Relaxed structures: Al2B3N5

One point defect at a time was put into Al2B3N5: B vacancy (site 3 of 3); Al vacancy (site 1 of 2); Al vacancy (site 2 of 2). The perfect cell has 40 atoms. Its lattice was held, and the atoms relaxed.

Al2B3N5 (R3m), relaxed in PBEsol (VASP):
{"group": "R3m", "cell": {"a": 2.783, "c": 34.303}, "sites": [["Al", "3a", 0, 0, 0.3949], ["Al", "3a", 0, 0, 0.8048], ["B", "3a", 0, 0, 0.208], ["B", "3a", 0, 0, 0.6013], ["B", "3a", 0, 0, 0.9948], ["N", "3a", 0, 0, 0.0391], ["N", "3a", 0, 0, 0.2528], ["N", "3a", 0, 0, 0.4487], ["N", "3a", 0, 0, 0.646], ["N", "3a", 0, 0, 0.8597]]}

A neutral B vacancy (site 3 of 3) in Al2B3N5 (R3m), 40-atom cell, spin-polarized, relaxed in PBEsol (VASP):
{"group": "R3m", "cell": {"a": 5.567, "c": 34.303}, "sites": [["Al", "3a", 0, 0, 0.3936], ["Al", "3a", 0, 0, 0.8054], ["Al", "9b", 0.0004, 0.5002, 0.3952], ["Al", "9b", 0.1685, 0.337, 0.1376], ["B", "3a", 0, 0, 0.6015], ["B", "3a", 0, 0, 0.9948], ["B", "9b", 0.0057, 0.5028, 0.2087], ["B", "9b", 0.1674, 0.3349, 0.3281], ["B", "9b", 0.1679, 0.3358, 0.9342], ["N", "3a", 0, 0, 0.0391], ["N", "3a", 0, 0, 0.2564], ["N", "3a", 0, 0, 0.4465], ["N", "3a", 0, 0, 0.6461], ["N", "3a", 0, 0, 0.8599], ["N", "9b", 0, 0.5, 0.6462], ["N", "9b", 0.0006, 0.5003, 0.449], ["N", "9b", 0.0006, 0.5003, 0.2532], ["N", "9b", 0.1677, 0.3354, 0.3722], ["N", "9b", 0.1916, 0.3831, 0.1918]]}

A neutral Al vacancy (site 1 of 2) in Al2B3N5 (R3m), 40-atom cell, spin-polarized, relaxed in PBEsol (VASP):
{"group": "R3m", "cell": {"a": 5.567, "c": 34.303}, "sites": [["Al", "3a", 0, 0, 0.3955], ["Al", "9b", 0.0007, 0.5003, 0.3945], ["Al", "9b", 0.1679, 0.3358, 0.1389], ["B", "3a", 0, 0, 0.2081], ["B", "3a", 0, 0, 0.6011], ["B", "3a", 0, 0, 0.9944], ["B", "9b", 0.002, 0.501, 0.9946], ["B", "9b", 0.1669, 0.3339, 0.9346], ["B", "9b", 0.1688, 0.3377, 0.5409], ["N", "3a", 0, 0, 0.0382], ["N", "3a", 0, 0, 0.2529], ["N", "3a", 0, 0, 0.449], ["N", "3a", 0, 0, 0.6457], ["N", "3a", 0, 0, 0.8637], ["N", "9b", 0.001, 0.5005, 0.8601], ["N", "9b", 0.0015, 0.5008, 0.0386], ["N", "9b", 0.1669, 0.3339, 0.5865], ["N", "9b", 0.167, 0.334, 0.9791], ["N", "9b", 0.168, 0.336, 0.781]]}

A neutral Al vacancy (site 2 of 2) in Al2B3N5 (R3m), 40-atom cell, spin-polarized, relaxed in PBEsol (VASP):
{"group": "R3m", "cell": {"a": 5.567, "c": 34.303}, "sites": [["Al", "3a", 0, 0, 0.3051], ["Al", "9b", 0.169, 0.338, 0.2298], ["Al", "9b", 0.1698, 0.3395, 0.6382], ["B", "3a", 0, 0, 0.1005], ["B", "3a", 0, 0, 0.4951], ["B", "3a", 0, 0, 0.708], ["B", "9b", 0.0005, 0.5003, 0.7077], ["B", "9b", 0.0047, 0.5023, 0.4945], ["B", "9b", 0.1667, 0.3334, 0.4343], ["N", "3a", 0, 0, 0.1449], ["N", "3a", 0, 0, 0.36], ["N", "3a", 0, 0, 0.5391], ["N", "3a", 0, 0, 0.7531], ["N", "3a", 0, 0, 0.9494], ["N", "9b", 0.0003, 0.5002, 0.1458], ["N", "9b", 0.0018, 0.5009, 0.3602], ["N", "9b", 0.1669, 0.3338, 0.2828], ["N", "9b", 0.167, 0.334, 0.0861], ["N", "9b", 0.1728, 0.3455, 0.8706]]}
